Relaxed structures: CoIn3

A uniaxial stress strained CoIn3 along [110]. Positive strain is tensile. The atoms and the rest of the lattice relaxed, so that the only stress is the imposed one.

CoIn3 (P42/mnm), relaxed in r2SCAN (VASP):
{"group": "P4_2/mnm", "cell": {"a": 6.811, "c": 7.083}, "sites": [["Co", "4f", 0.1526, 0.1526, 0], ["In", "4c", 0, 0.5, 0], ["In", "8j", 0.154, 0.846, 0.2423]]}

CoIn3 (P42/mnm), +0.75% uniaxial strain along [110], relaxed in r2SCAN (VASP):
{"group": "Cmmm", "cell": {"a": 9.617, "b": 9.706, "c": 7.062}, "sites": [["Co", "4h", 0.153, 0.5, 0.5], ["Co", "4i", 0, 0.1527, 0], ["In", "4e", 0.25, 0.25, 0], ["In", "4f", 0.25, 0.25, 0.5], ["In", "8n", 0, 0.3469, 0.2569], ["In", "8o", 0.1542, 0, 0.2417]]}

CoIn3 (P42/mnm), +0.75% uniaxial strain along [110], relaxed in PBEsol (VASP):
{"group": "Cmmm", "cell": {"a": 9.554, "b": 9.641, "c": 6.991}, "sites": [["Co", "4h", 0.1504, 0.5, 0.5], ["Co", "4i", 0, 0.1502, 0], ["In", "4e", 0.25, 0.25, 0], ["In", "4f", 0.25, 0.25, 0.5], ["In", "8n", 0, 0.3464, 0.2552], ["In", "8o", 0.1546, 0, 0.2436]]}

CoIn3 (P42/mnm), +1.5% uniaxial strain along [110], relaxed in r2SCAN (VASP):
{"group": "Cmmm", "cell": {"a": 9.602, "b": 9.778, "c": 7.043}, "sites": [["Co", "4h", 0.1533, 0.5, 0.5], ["Co", "4i", 0, 0.1528, 0], ["In", "4e", 0.25, 0.25, 0], ["In", "4f", 0.25, 0.25, 0.5], ["In", "8n", 0, 0.3476, 0.2563], ["In", "8o", 0.1545, 0, 0.2411]]}

CoIn3 (P42/mnm), +1.5% uniaxial strain along [110], relaxed in PBEsol (VASP):
{"group": "Cmmm", "cell": {"a": 9.542, "b": 9.713, "c": 6.972}, "sites": [["Co", "4h", 0.1506, 0.5, 0.5], ["Co", "4i", 0, 0.1503, 0], ["In", "4e", 0.25, 0.25, 0], ["In", "4f", 0.25, 0.25, 0.5], ["In", "8n", 0, 0.3471, 0.2546], ["In", "8o", 0.1548, 0, 0.243]]}

CoIn3 (P42/mnm), +2.25% uniaxial strain along [110], relaxed in r2SCAN (VASP):
{"group": "Cmmm", "cell": {"a": 9.588, "b": 9.851, "c": 7.027}, "sites": [["Co", "4h", 0.1535, 0.5, 0.5], ["Co", "4i", 0, 0.153, 0], ["In", "4e", 0.25, 0.25, 0], ["In", "4f", 0.25, 0.25, 0.5], ["In", "8n", 0, 0.3483, 0.2557], ["In", "8o", 0.1547, 0, 0.2406]]}

CoIn3 (P42/mnm), +2.25% uniaxial strain along [110], relaxed in PBEsol (VASP):
{"group": "Cmmm", "cell": {"a": 9.529, "b": 9.785, "c": 6.954}, "sites": [["Co", "4h", 0.1508, 0.5, 0.5], ["Co", "4i", 0, 0.1505, 0], ["In", "4e", 0.25, 0.25, 0], ["In", "4f", 0.25, 0.25, 0.5], ["In", "8n", 0, 0.3478, 0.254], ["In", "8o", 0.155, 0, 0.2425]]}

CoIn3 (P42/mnm), +2.25% uniaxial strain along [110], other dimensions held, relaxed in r2SCAN (VASP):
{"group": "Cmmm", "cell": {"a": 9.634, "b": 9.851, "c": 7.08}, "sites": [["Co", "4h", 0.1542, 0.5, 0.5], ["Co", "4i", 0, 0.1536, 0], ["In", "4e", 0.25, 0.25, 0], ["In", "4f", 0.25, 0.25, 0.5], ["In", "8n", 0, 0.348, 0.2568], ["In", "8o", 0.1546, 0, 0.2401]]}

CoIn3 (P42/mnm), +2.25% uniaxial strain along [110], other dimensions held, relaxed in PBEsol (VASP):
{"group": "Cmmm", "cell": {"a": 9.57, "b": 9.785, "c": 7.01}, "sites": [["Co", "4h", 0.1513, 0.5, 0.5], ["Co", "4i", 0, 0.151, 0], ["In", "4e", 0.25, 0.25, 0], ["In", "4f", 0.25, 0.25, 0.5], ["In", "8n", 0, 0.3474, 0.255], ["In", "8o", 0.155, 0, 0.242]]}
